Relaxed structures: BaSrZrSnO6

Biaxial strain was applied to BaSrZrSnO6 in the (001) plane. Positive strain is tensile. The atoms and the rest of the lattice relaxed, so that the only stress is the imposed one.

BaSrZrSnO6 (F-43m), -1.2% biaxial strain in the (001) plane, relaxed in PBEsol (Quantum ESPRESSO):
{"group": "I-4m2", "cell": {"a": 5.763, "c": 8.307}, "sites": [["Ba", "2d", 0, 0.5, 0.75], ["O", "4e", 0, 0, 0.2493], ["O", "8g", 0.2489, 0.2489, 0], ["Sn", "2a", 0, 0, 0], ["Sr", "2c", 0, 0.5, 0.25], ["Zr", "2b", 0, 0, 0.5]]}

BaSrZrSnO6 (F-43m), +1.2% biaxial strain in the (001) plane, relaxed in PBEsol (Quantum ESPRESSO):
{"group": "I-4m2", "cell": {"a": 5.903, "c": 8.195}, "sites": [["Ba", "2d", 0, 0.5, 0.75], ["O", "4e", 0, 0, 0.2489], ["O", "8g", 0.2494, 0.2494, 0], ["Sn", "2a", 0, 0, 0], ["Sr", "2c", 0, 0.5, 0.25], ["Zr", "2b", 0, 0, 0.5]]}

BaSrZrSnO6 (F-43m), +2.4% biaxial strain in the (001) plane, relaxed in PBEsol (Quantum ESPRESSO):
{"group": "I-4m2", "cell": {"a": 5.973, "c": 8.146}, "sites": [["Ba", "2d", 0, 0.5, 0.75], ["O", "4e", 0, 0, 0.2487], ["O", "8g", 0.2497, 0.2497, 0], ["Sn", "2a", 0, 0, 0], ["Sr", "2c", 0, 0.5, 0.25], ["Zr", "2b", 0, 0, 0.5]]}

BaSrZrSnO6 (F-43m), +2.4% biaxial strain in the (001) plane, other dimensions held, relaxed in PBEsol (Quantum ESPRESSO):
{"group": "I-4m2", "cell": {"a": 5.973, "c": 8.249}, "sites": [["Ba", "2d", 0, 0.5, 0.75], ["O", "4e", 0, 0, 0.249], ["O", "8g", 0.2496, 0.2496, 0], ["Sn", "2a", 0, 0, 0], ["Sr", "2c", 0, 0.5, 0.25], ["Zr", "2b", 0, 0, 0.5]]}
